Crystal record: MnFe6Ni (P4/mmm)

This crystal was derived from MnFe6Pt (P4/mmm; itself made from MnFe3 by substitution) by replacing Pt by Ni.

Method
Structure relaxed by PBEsol in the program VASP. Relaxed separately: the machine-learned potential MACE-MPA-0 and PBE (GPAW).

Computing times, on virtual CPUs of a shared server
Method | k-points | One run
PBEsol (VASP) | 9×9×6 | not given
PBE (GPAW) | 9×9×6 | 4.8 min on 8 CPUs
MACE-MPA-0 | n/a | under 1 s on 1 CPU
One run is the wall time to compute the 8-atom cell from scratch, at fixed geometry with those k-points, plus any analysis of its bands, orbitals and charges, which differs between methods.

The density of states is a broadened average over interpolated bands, and can be 20% or more from the value at the Fermi level itself. The formation energy's elemental references include antiferromagnetic fcc Mn. Bulk MnFe6Ni was computed with parallel spins. At its relaxed geometry under PBEsol, the lower of two antiparallel starts ends within 15 meV per magnetic atom, so the true order is left open.

Properties
Formation energy (eV/atom): PBEsol gives 0.077, MACE-MPA-0 gives 0.055
Spin moment per atom (μB): PBEsol gives 1.95, PBE gives 2.10
Volume per atom (Å³): PBEsol gives 10.91, MACE-MPA-0 gives 11.65, PBE gives 11.62
Bulk modulus (GPa): MACE-MPA-0 gives 160
Density of states at E_F (states/eV per atom): PBEsol gives 1.33, PBE gives 1.16

It has no band gap in PBEsol, and the states at the Fermi level are mainly Fe d.

Stability
At 0 K, MACE-MPA-0 finds no imaginary vibration in a supercell of 64 atoms. In PBEsol it is unstable against its elements.

Structure
The crystal is tetragonal (P4/mmm). Its primitive cell in POSCAR format:
MnFe6Ni
1.0
2.8011 0 2.8011
2.8011 0 -2.8011
0 5.5602 0
Mn Fe Ni
1 6 1
Direct
0 0 0.5
0 0.5 0.7512
0 0.5 0.2488
0 0 0
0.5 0 0.7512
0.5 0 0.2488
0.5 0.5 0
0.5 0.5 0.5